Crystal record: MnCuPtGa (F-43m)

This crystal was derived from MnRuPtGa (F-43m; itself made from Co2MnGa by substitution) by replacing Ru by Cu.

The geometry is from PBE (VASP, 500 eV cutoff) under symmetry constraints. Values from the machine-learned potential PET-OMat-S follow a separate relaxation.

Computing times, on virtual CPUs of a shared server
Method | k-points | One run
PBE (VASP) | 11×11×11 | 1.9 min on 1 CPU
PET-OMat-S | n/a | under 1 s on 1 CPU
One run is the wall time to compute the 4-atom cell from scratch, at fixed geometry with those k-points, plus any analysis of its bands, orbitals and charges, which differs between methods.

A machine-learned potential finds that this structure, once disturbed, distorts and gains at least 15 meV per atom. The density of states is a broadened average over interpolated bands, and can be 20% or more from the value at the Fermi level itself. The formation energy's elemental references include antiferromagnetic fcc Mn. The Fermi velocity is from interpolated bands, which at times puts it 10 to 20% too low. Bulk MnCuPtGa was computed with parallel spins. At its relaxed geometry under PBE, the lower of two antiparallel starts ends about 55 meV per magnetic atom higher, and no other order was tried.

Property | PBE | PET-OMat-S
Formation energy (eV/atom) | −0.306 | −0.314
Spin moment per atom (μB) | 0.96 | n/a
Volume per atom (Å³) | 14.22 | 14.14
Density of states at E_F (states/eV per atom) | 0.48 | n/a
Mean Fermi velocity (10⁵ m/s) | 6.0 | n/a

It has no band gap in PBE.

At 0 K, PET-OMat-S finds it unstable against strain.

{"space_group": "F-43m (No. 216)", "abc_angstrom": [6.105, 6.105, 6.105], "angles": [90, 90, 90], "sites": [["Mn", "4b", 0, 0, 0.5], ["Ga", "4a", 0, 0, 0], ["Cu", "4d", 0.25, 0.25, 0.75], ["Pt", "4c", 0.25, 0.25, 0.25]]}